Relaxed structures from a DFT study of Ga on Mg's site in MgF2 (P42/mnm)

They can include metastable forms and reference structures, such as a clean host or a free molecule. Learned potentials proposed many of the starting structures, and made any amorphous part.

A periodic cell (F128GaMg63, atomic moments summing to 0.9 μB), relaxed in r2SCAN:
192
Lattice="-9.2388 -9.2388 0 9.2388 -9.2388 0 0 -9.2388 12.1788" pbc="T T T"
F -1.397 -15.273 0.001
Mg 0.003 -13.865 -0.001
F -3.22 -12.46 0
F 1.4 -12.462 -0.001
F 7.769 -10.707 0.001
F -6.028 -10.634 0
F -1.399 -10.639 0
F 3.22 -10.641 0
Mg -4.621 -9.234 0
Mg 0 -9.239 0
Mg 4.622 -9.244 0
F -3.219 -7.837 0
F 1.399 -7.839 0
F 6.03 -7.845 0
F -6.003 -6.004 0
F -1.399 -6.016 0
F 3.221 -6.018 0
Mg -4.62 -4.62 0
Mg -0.003 -4.613 0
Mg 4.62 -4.62 0
F -3.237 -3.236 0
F 1.396 -3.204 -0.001
Ga 0.001 0.001 0
Mg -2.331 -16.15 1.536
Mg 2.336 -16.143 1.545
F -3.717 -14.763 1.522
F 0.915 -14.764 1.529
F -5.523 -12.955 1.522
F -0.912 -12.952 1.519
F 3.709 -12.95 1.527
Mg -6.908 -11.566 1.535
Mg 2.309 -11.55 1.521
Mg 6.901 -11.575 1.546
Mg -2.31 -11.55 1.52
F 0.91 -10.15 1.518
F 5.52 -10.155 1.53
F -3.71 -10.15 1.52
F -5.522 -8.324 1.53
F -0.91 -8.328 1.518
F 3.709 -8.328 1.519
Mg -2.309 -6.927 1.521
Mg 2.31 -6.928 1.52
F -3.709 -5.529 1.527
F 0.912 -5.526 1.519
F -0.916 -3.715 1.53
F -0.947 -17.532 1.662
F -8.291 -10.183 1.661
Mg -0.003 -13.857 3.048
F -3.22 -12.459 3.043
F 1.398 -12.459 3.042
F -1.399 -10.64 3.04
F 3.218 -10.639 3.043
Mg -4.615 -9.24 3.048
Mg 0 -9.239 3.035
Mg 4.615 -9.237 3.048
F -3.218 -7.839 3.042
F 1.399 -7.838 3.039
F -1.398 -6.018 3.043
F 3.22 -6.019 3.043
Mg 0.003 -4.62 3.048
Mg -0.001 -18.478 3.107
F -3.243 -17.064 3.059
F 1.407 -17.071 3.057
F 3.227 -15.252 3.065
F -1.416 -15.238 3.059
Mg -4.62 -13.858 3.052
Mg 4.619 -13.86 3.05
F -7.823 -12.478 3.058
F 6.011 -12.467 3.066
F -5.997 -10.653 3.059
F 7.83 -10.645 3.058
F 0.915 -19.392 4.604
F -0.915 -17.564 4.605
F 3.709 -17.569 4.569
Mg -2.314 -16.165 4.575
Mg 2.309 -16.169 4.579
F -3.712 -14.766 4.572
F 0.909 -14.769 4.569
F 5.53 -14.769 4.568
F -5.527 -12.95 4.572
F -0.908 -12.944 4.569
F 3.708 -12.949 4.568
F 8.331 -12.947 4.569
Mg -6.925 -11.552 4.575
Mg 2.31 -11.55 4.564
Mg -2.31 -11.55 4.563
Mg 6.929 -11.548 4.579
F 0.911 -10.15 4.553
F -3.704 -10.147 4.569
F 5.529 -10.148 4.569
F -0.911 -8.327 4.553
F 3.704 -8.331 4.569
Mg -2.31 -6.928 4.564
Mg 2.31 -6.929 4.563
F 0.909 -5.534 4.569
F -1.399 -19.877 6.099
Mg 0 -18.478 6.115
F -3.223 -17.076 6.096
F 1.399 -17.079 6.099
F -6.018 -15.257 6.084
F -1.402 -15.255 6.095
F 3.22 -15.258 6.094
Mg -4.619 -13.858 6.091
Mg 0 -13.858 6.089
Mg 4.619 -13.859 6.087
F -7.837 -12.462 6.095
F -3.22 -12.459 6.085
F 1.402 -12.462 6.083
F 6.019 -12.459 6.094
F -6.016 -10.641 6.096
F -1.399 -10.638 6.08
F 3.224 -10.641 6.083
Mg -4.619 -9.239 6.089
Mg 0.001 -9.239 6.064
Mg 4.62 -9.239 6.089
F -3.223 -7.837 6.083
F 1.4 -7.84 6.079
F -1.402 -6.016 6.083
Mg 0 -4.62 6.089
F -0.908 -22.183 7.609
Mg -2.31 -20.788 7.616
Mg 2.31 -20.789 7.615
F -3.704 -19.386 7.609
F 0.911 -19.389 7.626
F -5.529 -17.569 7.609
F -0.911 -17.566 7.626
F 3.704 -17.57 7.61
Mg -6.928 -16.169 7.599
Mg -2.31 -16.167 7.615
Mg 2.311 -16.167 7.616
Mg 6.926 -16.164 7.603
F -8.33 -14.77 7.609
F -3.708 -14.768 7.61
F 0.908 -14.773 7.61
F 5.527 -14.767 7.606
F 3.712 -12.951 7.606
F -5.53 -12.948 7.61
F -0.908 -12.947 7.61
Mg 2.314 -11.552 7.603
Mg -2.308 -11.547 7.6
F 0.916 -10.153 7.574
F -3.709 -10.148 7.61
F -0.914 -8.324 7.574
Mg -0.002 -23.096 9.131
F -3.219 -21.698 9.136
F 1.398 -21.698 9.135
F -1.399 -19.878 9.139
F 3.219 -19.878 9.136
Mg -4.614 -18.48 9.13
Mg 0 -18.478 9.143
Mg 4.616 -18.477 9.131
F -7.829 -17.072 9.12
F -3.218 -17.078 9.136
F 1.4 -17.077 9.139
F 5.997 -17.063 9.119
F -6.011 -15.251 9.113
F -1.398 -15.258 9.136
F 3.221 -15.258 9.136
F 7.823 -15.237 9.12
Mg -4.619 -13.858 9.128
Mg 0.003 -13.86 9.131
Mg 4.62 -13.858 9.126
F -3.227 -12.465 9.113
F 1.415 -12.478 9.12
F 3.243 -10.653 9.119
F -1.405 -10.646 9.122
Mg 0.002 -9.239 9.071
F 8.294 -17.53 10.515
F 0.95 -10.181 10.518
F 0.915 -24.003 10.649
F 5.522 -19.394 10.649
F -5.52 -17.562 10.649
Mg 6.908 -16.15 10.643
Mg -6.901 -16.143 10.632
F -0.915 -12.953 10.649
Mg -2.336 -11.574 10.634
Mg 2.331 -11.566 10.642
F -0.912 -22.191 10.659
F 3.709 -22.188 10.652
Mg -2.31 -20.789 10.658
Mg 2.309 -20.79 10.657
F -3.709 -19.388 10.659
F 0.911 -19.389 10.66
F -0.91 -17.567 10.66
F 3.71 -17.567 10.659
Mg -2.309 -16.167 10.657
Mg 2.31 -16.167 10.658
F -3.709 -14.767 10.652
F 0.912 -14.765 10.66
F 5.523 -14.762 10.656
F 3.717 -12.954 10.656
F -7.769 -17.013 12.177

A periodic cell (F128GaMg63, charge -1), relaxed in r2SCAN:
192
Lattice="-9.2388 -9.2388 0 9.2388 -9.2388 0 0 -9.2388 12.1788" pbc="T T T"
F -1.402 -15.255 -0.001
F -3.212 -12.465 -0.001
F 1.4 -12.453 -0.001
F -6 -10.658 0
F 7.601 -10.714 0
F -1.396 -10.637 -0.001
F 3.209 -10.642 -0.001
Ga -9.06 -9.41 0
Mg 4.63 -9.253 -0.001
Mg -0.001 -9.239 -0.001
F -3.222 -7.829 0
F 1.394 -7.842 -0.001
F -5.953 -5.978 0
F -1.407 -6.011 -0.001
F 3.226 -6.029 0
Mg -4.616 -4.618 0
Mg -0.008 -4.6 0.002
Mg 4.647 -4.648 -0.001
F -3.256 -3.279 -0.001
F 1.425 -3.237 -0.001
Mg -2.313 -16.17 1.537
Mg 2.333 -16.124 1.549
F -3.707 -14.774 1.533
F -5.493 -12.982 1.511
F -0.91 -12.939 1.515
F 3.705 -12.944 1.534
Mg 6.888 -11.566 1.55
Mg -2.309 -11.549 1.517
Mg 2.305 -11.549 1.525
F -3.692 -10.137 1.51
F 0.906 -10.148 1.517
F -5.52 -8.325 1.538
F -0.912 -8.326 1.515
F 3.695 -8.333 1.517
Mg -2.31 -6.923 1.521
Mg 2.309 -6.929 1.517
F -3.705 -5.53 1.537
F 0.9 -5.544 1.512
F -0.909 -3.713 1.543
F 0.933 -14.712 1.557
Mg -6.875 -11.601 1.552
F 5.47 -10.173 1.555
F -0.98 -17.504 1.779
F -8.186 -10.32 2.004
Mg 4.618 -13.857 3.048
F -3.216 -12.457 3.044
F -1.4 -10.637 3.037
Mg -4.606 -9.244 3.046
Mg -0.002 -9.238 3.029
F -3.213 -7.836 3.044
F 1.396 -7.839 3.037
F -1.399 -6.022 3.045
F 3.217 -6.024 3.045
Mg 0.009 -4.629 3.049
Mg -0.012 -18.468 3.125
F -3.289 -17.038 3.079
F 1.408 -17.044 3.08
F -1.443 -15.193 3.079
F 3.235 -15.243 3.076
Mg -4.615 -13.864 3.058
Mg -0.011 -13.845 3.053
F -7.741 -12.598 3.092
F 6.006 -12.476 3.073
F 1.393 -12.447 3.053
F -5.888 -10.725 3.088
F 3.204 -10.635 3.053
F 7.797 -10.643 3.085
Mg 4.602 -9.232 3.054
F 0.908 -10.149 4.541
F -0.912 -8.324 4.541
F -0.922 -17.557 4.644
F 3.712 -17.571 4.567
Mg -2.317 -16.164 4.57
Mg 2.307 -16.168 4.58
F -3.714 -14.765 4.585
F 0.908 -14.759 4.575
F 5.531 -14.769 4.566
F -5.513 -12.96 4.592
F -0.905 -12.929 4.579
F 3.709 -12.947 4.568
F 8.336 -12.946 4.568
Mg -6.924 -11.552 4.562
Mg -2.312 -11.547 4.562
Mg 2.308 -11.549 4.573
Mg 6.926 -11.548 4.58
F 5.515 -10.151 4.578
F -3.68 -10.129 4.576
F 3.69 -8.335 4.579
Mg -2.31 -6.926 4.565
Mg 2.308 -6.928 4.563
F 0.89 -5.561 4.581
F 0.914 -19.394 4.666
Mg -0.001 -9.238 6.048
F -1.405 -19.876 6.107
Mg -0.003 -18.477 6.13
F -3.231 -17.069 6.098
F 1.398 -17.076 6.106
F 6.011 -17.07 6.081
F -6.017 -15.26 6.085
F 3.222 -15.261 6.093
F -1.409 -15.246 6.096
F 7.831 -15.245 6.08
Mg -4.618 -13.859 6.098
Mg 0 -13.857 6.092
Mg 4.621 -13.861 6.08
F -7.83 -12.47 6.093
F -3.216 -12.461 6.085
F 1.409 -12.472 6.084
F 6.023 -12.463 6.093
F -6.009 -10.645 6.093
F -1.404 -10.636 6.071
F 3.23 -10.646 6.086
Mg -4.62 -9.237 6.085
Mg 4.617 -9.238 6.093
F 1.401 -7.838 6.073
Mg 0 -4.617 6.087
F 0.918 -10.155 7.513
F -0.917 -8.316 7.535
F -0.905 -22.169 7.6
Mg -2.311 -20.787 7.616
Mg 2.308 -20.786 7.605
F -3.679 -19.369 7.601
F 0.908 -19.388 7.637
F -5.526 -17.572 7.611
F -0.913 -17.563 7.637
F 3.69 -17.574 7.598
Mg -6.929 -16.167 7.598
Mg -2.311 -16.164 7.612
Mg 2.307 -16.167 7.615
Mg 6.926 -16.163 7.608
F -8.329 -14.76 7.601
F -3.708 -14.768 7.612
F 0.89 -14.799 7.6
F 5.527 -14.766 7.592
F 3.727 -12.963 7.587
F -5.531 -12.945 7.61
F -0.903 -12.947 7.611
Mg 2.316 -11.554 7.616
Mg -2.311 -11.546 7.598
F -3.722 -10.149 7.6
Mg -0.008 -23.084 9.123
F -3.215 -21.697 9.134
F 1.393 -21.685 9.124
F -1.4 -19.876 9.141
F 3.205 -19.873 9.125
Mg -4.606 -18.484 9.131
Mg -0.002 -18.477 9.148
Mg 4.603 -18.47 9.124
F -3.214 -17.076 9.134
F 1.396 -17.077 9.14
F -7.829 -17.044 9.097
F 5.952 -17.038 9.098
F -1.4 -15.26 9.134
F 3.219 -15.264 9.133
F -6.003 -15.241 9.102
F 7.798 -15.192 9.099
Mg -4.621 -13.854 9.129
Mg 0.009 -13.868 9.131
Mg 4.626 -13.866 9.119
F 1.497 -12.596 9.087
F -3.233 -12.473 9.104
F 3.353 -10.728 9.091
F -1.439 -10.642 9.094
Mg -0.009 -9.23 9.053
F 1.059 -10.314 10.177
F 8.261 -17.504 10.4
F 0.934 -23.951 10.619
F 3.705 -22.182 10.644
F 5.472 -19.41 10.622
F -5.519 -17.564 10.639
Mg 6.928 -16.17 10.64
Mg -6.904 -16.124 10.629
F -3.706 -14.768 10.64
F 5.533 -14.774 10.645
F -0.909 -12.951 10.639
Mg -2.35 -11.566 10.629
Mg 2.365 -11.601 10.626
F -0.908 -22.178 10.661
Mg -2.308 -20.79 10.661
Mg 2.305 -20.788 10.653
F -3.692 -19.378 10.666
F 0.906 -19.386 10.66
F -0.912 -17.564 10.663
F 3.695 -17.571 10.661
Mg -2.311 -16.162 10.657
Mg 2.309 -16.168 10.661
F 0.901 -14.782 10.669
F 3.746 -12.982 10.665
F 1.483 -26.07 12.178
Mg 0.013 -23.116 12.177
Mg -4.632 -18.466 12.177
F 6.009 -17.078 12.178

A periodic cell (F52GaMg25, charge +1), relaxed in HSE06:
78
Lattice="9.2388 0 -3.0447 0 4.6194 -9.1341 4.6194 9.2388 0" pbc="T T T"
F 8.359 5.5 -10.74
Mg 6.895 6.965 -10.661
F 10.163 8.313 -10.666
F 10.16 12.948 -10.666
F 8.352 10.129 -10.649
Mg 11.527 11.528 -10.627
F 6.045 6.008 -9.151
F 10.632 6.007 -9.154
F 7.859 7.806 -9.15
Mg 4.636 4.615 -9.136
Mg 9.241 4.617 -9.086
F 1.347 5.962 -9.136
F 3.2 7.818 -9.138
Mg 4.61 9.239 -9.136
Mg 9.259 9.211 -9.129
F 6.017 10.648 -9.136
F 10.644 10.63 -9.117
F 7.838 12.458 -9.139
F 12.467 12.469 -9.148
F 5.505 12.975 -7.697
F 5.532 3.708 -7.607
F 3.703 5.529 -7.63
F 8.325 5.519 -7.604
Mg 2.34 6.945 -7.588
Mg 6.931 6.931 -7.608
F 5.527 8.331 -7.627
F 10.16 8.316 -7.604
F 8.348 10.127 -7.613
F 3.707 10.159 -7.623
F 12.957 10.158 -7.618
Mg 6.972 11.512 -7.623
Mg 11.549 11.551 -7.601
F 3.196 3.235 -6.111
F 7.852 3.194 -6.066
Mg 4.612 4.631 -6.096
Mg 9.235 4.613 -6.074
F 6.017 6.024 -6.091
F 10.637 6.012 -6.099
F 3.225 7.846 -6.079
F 7.846 7.833 -6.087
Mg 4.628 9.245 -6.104
Mg 9.251 9.227 -6.082
F 10.667 10.623 -6.067
F 6.01 10.664 -6.112
Mg 2.314 2.307 -4.577
Mg 6.891 2.346 -4.555
F 0.906 3.699 -4.56
F 5.515 3.731 -4.565
F 10.156 3.698 -4.555
F 3.703 5.541 -4.574
F 8.335 5.527 -4.551
Mg 2.312 6.929 -4.567
Mg 6.932 6.927 -4.57
Mg 11.524 6.913 -4.59
F 5.538 8.339 -4.575
F 8.331 10.15 -4.571
F 8.357 0.883 -4.482
F 10.16 8.328 -4.548
F 3.219 3.228 -3.062
Mg 4.622 9.24 -3.092
F 1.396 1.389 -3.03
F 6.024 1.4 -3.04
F 7.846 3.209 -3.042
Mg 4.604 4.647 -3.049
Mg 9.254 4.619 -3.042
F 10.663 6.039 -3.041
F 6.004 6.051 -3.028
F 7.818 7.849 -3.027
F 3.231 7.85 -3.024
F 12.516 7.895 -3.042
Mg 9.227 9.242 -3.042
Mg 2.336 2.329 -1.552
F 3.703 0.909 -1.512
F 5.511 3.728 -1.529
F 3.699 5.545 -1.512
Mg 6.968 6.892 -1.517
F 5.505 8.357 -1.438
Ga 0.002 0 -0.001

A periodic cell (F52GaMg25, net moment 1 μB), relaxed in HSE06:
78
Lattice="9.2388 0 -3.0447 0 4.6194 -9.1341 4.6194 9.2388 0" pbc="T T T"
Mg 6.903 6.943 -10.644
F 10.154 8.321 -10.646
F 8.332 10.125 -10.649
Mg 11.516 11.517 -10.639
F 10.138 12.938 -10.645
F 8.294 5.56 -10.53
Mg 4.612 4.625 -9.132
Mg 9.237 4.615 -9.082
F 5.991 6.037 -9.123
F 10.647 6.024 -9.127
F 1.468 6.075 -9.135
F 3.242 7.86 -9.135
F 7.818 7.852 -9.123
Mg 9.238 9.217 -9.126
Mg 4.624 9.258 -9.137
F 10.626 10.625 -9.121
F 6.018 10.658 -9.134
F 12.444 12.448 -9.129
F 7.83 12.462 -9.134
Ga 4.62 13.856 -9.133
F 5.522 3.71 -7.618
F 3.711 5.53 -7.603
F 8.324 5.529 -7.586
Mg 6.923 6.928 -7.608
Mg 2.341 6.952 -7.595
F 5.532 8.339 -7.619
F 10.148 8.319 -7.605
F 3.706 10.147 -7.609
F 8.332 10.134 -7.613
F 12.951 10.152 -7.637
Mg 6.955 11.531 -7.601
Mg 11.541 11.546 -7.608
F 0.946 3.676 -7.487
F 3.247 3.201 -6.079
F 7.814 3.235 -6.095
Mg 4.623 4.618 -6.09
Mg 9.229 4.608 -6.074
F 6.019 6.018 -6.088
F 10.632 6.004 -6.098
F 3.229 7.847 -6.078
F 7.84 7.833 -6.089
Mg 4.63 9.242 -6.102
Mg 9.237 9.233 -6.087
F 6.045 10.617 -6.083
F 10.612 10.65 -6.098
F 12.917 10.18 -4.693
Mg 2.319 2.305 -4.569
Mg 6.904 2.32 -4.576
F 5.527 3.717 -4.564
F 10.153 3.702 -4.568
F 3.712 5.532 -4.571
F 8.327 5.512 -4.559
Mg 2.311 6.926 -4.566
Mg 6.937 6.923 -4.569
Mg 11.518 6.898 -4.58
F 5.535 8.322 -4.591
F 10.149 8.32 -4.575
F 8.338 10.141 -4.559
F 0.909 3.699 -4.54
F 3.234 3.227 -3.057
Mg 4.621 4.633 -3.051
F 6.041 6 -3.053
F 7.869 7.813 -3.054
Mg 4.623 9.236 -3.095
F 1.416 1.402 -3.05
F 6.031 1.388 -3.043
F 7.841 3.194 -3.042
Mg 9.234 4.592 -3.04
F 10.615 5.989 -3.042
F 3.213 7.826 -3.048
F 12.392 7.773 -3.042
Mg 9.248 9.226 -3.046
F 5.569 8.295 -1.645
F 3.722 0.912 -1.533
Mg 2.343 2.332 -1.539
F 5.527 3.725 -1.527
F 3.705 5.528 -1.531
Mg 6.957 6.909 -1.533

A periodic cell (F52GaMg25, charge -1), relaxed in HSE06:
78
Lattice="9.2388 0 -3.0447 0 4.6194 -9.1341 4.6194 9.2388 0" pbc="T T T"
Mg 6.888 6.956 -10.625
F 10.153 8.325 -10.626
F 8.336 10.122 -10.647
Mg 11.505 11.51 -10.635
F 10.13 12.943 -10.618
F 8.199 5.641 -10.289
Mg 9.24 4.622 -9.07
Mg 4.59 4.655 -9.13
F 10.668 6.05 -9.115
F 5.915 6.102 -9.094
F 1.624 6.168 -9.139
F 3.301 7.934 -9.136
F 7.776 7.926 -9.099
Mg 9.236 9.223 -9.123
Mg 4.65 9.308 -9.137
F 10.62 10.622 -9.114
F 6.042 10.68 -9.137
F 12.432 12.439 -9.111
F 7.838 12.475 -9.133
F 12.963 10.16 -7.675
F 5.525 3.731 -7.639
F 3.728 5.541 -7.567
F 8.339 5.555 -7.551
Mg 6.927 6.936 -7.614
Mg 2.371 6.98 -7.598
F 10.146 8.329 -7.602
F 5.547 8.362 -7.615
F 8.334 10.144 -7.62
F 3.72 10.158 -7.594
Mg 6.97 11.547 -7.588
Mg 11.546 11.551 -7.604
F 1.021 3.612 -7.275
F 3.321 3.171 -6.054
F 7.767 3.308 -6.117
Mg 4.648 4.618 -6.09
Mg 9.229 4.613 -6.067
F 6.035 6.026 -6.087
F 10.637 6.003 -6.102
F 7.845 7.843 -6.091
F 3.241 7.865 -6.074
Mg 4.65 9.255 -6.109
Mg 9.229 9.251 -6.09
F 6.107 10.568 -6.061
F 10.541 10.708 -6.128
F 12.829 10.256 -4.94
Mg 2.331 2.315 -4.571
Mg 6.9 2.328 -4.594
F 5.539 3.728 -4.558
F 10.156 3.705 -4.579
F 3.728 5.54 -4.578
F 8.333 5.508 -4.56
Mg 2.317 6.933 -4.568
Mg 6.953 6.931 -4.565
Mg 11.513 6.889 -4.58
F 5.543 8.314 -4.623
F 10.155 8.329 -4.608
F 0.916 3.706 -4.505
F 8.352 10.14 -4.541
F 1.447 1.424 -3.062
F 3.257 3.247 -3.066
Mg 4.639 4.651 -3.057
F 6.097 5.952 -3.078
F 3.21 7.812 -3.068
F 7.95 7.778 -3.08
Mg 4.639 9.239 -3.108
Ga 9.222 0.036 -3.044
F 6.04 1.398 -3.047
F 7.836 3.187 -3.042
Mg 9.228 4.564 -3.039
F 10.577 5.941 -3.041
F 12.286 7.678 -3.039
Mg 9.288 9.215 -3.049
F 5.654 8.229 -1.852
F 3.756 0.929 -1.566
F 3.722 5.54 -1.554
Mg 2.379 2.359 -1.542
F 5.538 3.753 -1.534
Mg 6.982 6.919 -1.549

A periodic cell (F52GaMg25, charge +1), relaxed in DD-RSH-CAM:
78
Lattice="9.2388 0 -3.0447 0 4.6194 -9.1341 4.6194 9.2388 0" pbc="T T T"
F 8.369 5.49 -10.757
Mg 6.889 6.972 -10.663
F 10.159 8.317 -10.667
F 8.364 10.122 -10.651
F 10.156 12.955 -10.664
Mg 11.531 11.532 -10.624
F 6.048 6.019 -9.153
F 10.635 6.01 -9.153
F 7.849 7.803 -9.152
Mg 4.635 4.617 -9.136
Mg 9.241 4.617 -9.086
F 1.338 5.953 -9.136
F 3.186 7.806 -9.138
Mg 4.606 9.238 -9.135
Mg 9.261 9.21 -9.13
F 6.029 10.649 -9.137
F 10.653 10.637 -9.117
F 7.837 12.445 -9.138
F 12.465 12.464 -9.146
F 5.495 12.985 -7.714
F 5.527 3.717 -7.608
F 3.707 5.524 -7.63
F 8.334 5.514 -7.606
Mg 2.336 6.942 -7.587
Mg 6.93 6.931 -7.609
F 5.518 8.336 -7.626
F 10.155 8.322 -7.605
F 8.358 10.118 -7.613
F 3.712 10.154 -7.622
F 12.962 10.152 -7.615
Mg 6.978 11.504 -7.625
Mg 11.548 11.551 -7.6
F 3.193 3.224 -6.114
F 7.842 3.192 -6.065
Mg 4.611 4.632 -6.097
Mg 9.237 4.613 -6.075
F 6.023 6.031 -6.091
F 10.645 6.02 -6.097
F 3.218 7.837 -6.081
F 7.84 7.827 -6.087
Mg 4.626 9.244 -6.103
Mg 9.252 9.225 -6.081
F 10.67 10.634 -6.064
F 6.02 10.665 -6.113
Mg 2.315 2.306 -4.578
Mg 6.884 2.354 -4.553
F 0.901 3.706 -4.563
F 5.505 3.74 -4.565
F 10.151 3.704 -4.557
F 3.708 5.536 -4.573
F 8.345 5.521 -4.552
Mg 2.312 6.929 -4.567
Mg 6.933 6.927 -4.569
Mg 11.528 6.916 -4.591
F 5.529 8.344 -4.572
F 8.336 10.141 -4.57
F 8.368 0.873 -4.465
F 10.156 8.333 -4.548
F 3.21 3.22 -3.061
Mg 4.622 9.24 -3.091
F 1.398 1.393 -3.032
F 6.026 1.412 -3.04
F 7.835 3.209 -3.041
Mg 4.602 4.647 -3.048
Mg 9.257 4.619 -3.043
F 6.014 6.054 -3.026
F 10.677 6.052 -3.04
F 3.228 7.847 -3.025
F 7.815 7.838 -3.025
F 12.525 7.904 -3.041
Mg 9.228 9.241 -3.042
Mg 2.332 2.325 -1.555
F 3.707 0.903 -1.514
F 5.5 3.735 -1.527
F 3.704 5.54 -1.511
Mg 6.974 6.885 -1.515
F 5.494 8.367 -1.422
Ga 0.002 0 -0.001

A periodic cell (F52GaMg25, net moment 1 μB), relaxed in DD-RSH-CAM:
78
Lattice="9.2388 0 -3.0447 0 4.6194 -9.1341 4.6194 9.2388 0" pbc="T T T"
Mg 6.905 6.941 -10.639
F 10.147 8.328 -10.644
F 8.335 10.121 -10.649
Mg 11.514 11.516 -10.642
F 10.13 12.944 -10.645
F 8.3 5.554 -10.522
Mg 4.613 4.624 -9.131
Mg 9.237 4.615 -9.076
F 5.998 6.042 -9.121
F 10.655 6.032 -9.126
F 1.478 6.086 -9.134
F 7.814 7.847 -9.121
F 3.24 7.858 -9.135
Mg 9.236 9.22 -9.125
Mg 4.626 9.257 -9.138
F 10.631 10.631 -9.124
F 6.025 10.664 -9.134
F 12.436 12.44 -9.128
F 7.822 12.455 -9.134
Ga 4.621 13.856 -9.133
F 5.515 3.716 -7.617
F 3.718 5.525 -7.602
F 8.331 5.522 -7.583
Mg 6.924 6.928 -7.607
Mg 2.342 6.954 -7.598
F 5.527 8.345 -7.618
F 10.141 8.326 -7.607
F 3.712 10.14 -7.61
F 8.336 10.131 -7.612
F 12.956 10.144 -7.64
Mg 6.954 11.533 -7.597
Mg 11.54 11.545 -7.609
F 0.94 3.682 -7.479
F 3.241 3.196 -6.077
F 7.81 3.228 -6.097
Mg 4.623 4.619 -6.089
Mg 9.229 4.609 -6.073
F 6.026 6.024 -6.089
F 10.638 6.011 -6.096
F 3.222 7.84 -6.08
F 7.834 7.827 -6.088
Mg 4.63 9.242 -6.104
Mg 9.237 9.232 -6.088
F 6.049 10.624 -6.08
F 10.618 10.655 -6.1
F 12.922 10.174 -4.701
Mg 2.32 2.306 -4.568
Mg 6.906 2.319 -4.58
F 5.523 3.72 -4.565
F 10.146 3.709 -4.566
F 3.719 5.525 -4.57
F 8.332 5.505 -4.559
Mg 2.311 6.926 -4.566
Mg 6.936 6.922 -4.57
Mg 11.517 6.896 -4.577
F 5.529 8.329 -4.594
F 10.141 8.325 -4.575
F 8.345 10.135 -4.56
F 0.903 3.707 -4.537
F 1.424 1.411 -3.05
F 3.228 3.22 -3.054
Mg 4.623 4.63 -3.051
F 6.045 6.005 -3.055
F 7.862 7.809 -3.056
Mg 4.623 9.236 -3.1
F 6.038 1.395 -3.043
F 7.833 3.188 -3.042
Mg 9.232 4.593 -3.039
F 10.617 5.991 -3.042
F 3.205 7.818 -3.049
F 12.382 7.762 -3.042
Mg 9.247 9.226 -3.046
F 5.562 8.3 -1.652
F 3.729 0.907 -1.532
Mg 2.345 2.334 -1.536
F 5.524 3.729 -1.527
F 3.712 5.521 -1.533
Mg 6.954 6.91 -1.538

A periodic cell (F52GaMg25, charge -1), relaxed in DD-RSH-CAM:
78
Lattice="9.2388 0 -3.0447 0 4.6194 -9.1341 4.6194 9.2388 0" pbc="T T T"
Mg 6.891 6.955 -10.615
F 10.147 8.335 -10.623
F 8.336 10.116 -10.646
Mg 11.495 11.501 -10.635
F 10.118 12.946 -10.621
F 8.192 5.649 -10.245
Mg 9.239 4.622 -9.053
Mg 4.593 4.653 -9.129
F 5.925 6.102 -9.087
F 10.68 6.061 -9.111
F 1.658 6.205 -9.138
F 3.31 7.942 -9.136
F 7.774 7.919 -9.091
Mg 9.23 9.225 -9.122
Mg 4.656 9.309 -9.139
F 10.62 10.626 -9.115
F 6.053 10.684 -9.137
F 12.419 12.428 -9.109
F 7.834 12.465 -9.133
F 12.967 10.153 -7.687
F 5.515 3.735 -7.635
F 3.74 5.54 -7.568
Mg 6.927 6.938 -7.61
Mg 2.38 6.989 -7.597
F 10.139 8.335 -7.604
F 5.545 8.371 -7.614
F 3.726 10.149 -7.597
F 8.339 10.14 -7.616
Mg 6.971 11.547 -7.579
Mg 11.541 11.55 -7.608
F 8.341 5.548 -7.54
F 1.031 3.604 -7.229
F 7.764 3.299 -6.124
Mg 4.647 4.619 -6.089
Mg 9.227 4.612 -6.063
F 6.04 6.03 -6.087
F 10.64 6.007 -6.103
F 7.839 7.839 -6.09
F 3.238 7.86 -6.074
Mg 4.652 9.256 -6.113
Mg 9.229 9.25 -6.09
F 6.111 10.577 -6.054
F 10.548 10.707 -6.135
F 3.315 3.17 -6.048
F 12.821 10.265 -4.984
Mg 2.336 2.317 -4.568
Mg 6.899 2.327 -4.604
F 5.535 3.731 -4.562
F 10.151 3.715 -4.577
F 3.736 5.534 -4.575
F 8.335 5.5 -4.561
Mg 2.317 6.933 -4.568
Mg 6.952 6.93 -4.569
Mg 11.504 6.879 -4.581
F 5.54 8.321 -4.633
F 10.143 8.331 -4.606
F 0.911 3.713 -4.494
F 8.362 10.135 -4.545
F 1.46 1.435 -3.065
F 3.256 3.243 -3.065
Mg 4.644 4.647 -3.058
F 6.099 5.958 -3.086
F 3.198 7.801 -3.072
F 7.941 7.777 -3.087
Mg 4.638 9.24 -3.125
Mg 9.284 9.218 -3.05
Ga 9.224 0.032 -3.043
F 6.043 1.408 -3.046
F 7.824 3.185 -3.042
Mg 9.222 4.563 -3.037
F 10.568 5.934 -3.041
F 12.252 7.642 -3.04
F 5.662 8.222 -1.899
F 3.767 0.926 -1.562
F 3.729 5.53 -1.558
Mg 6.979 6.92 -1.559
Mg 2.388 2.368 -1.543
F 5.539 3.757 -1.534
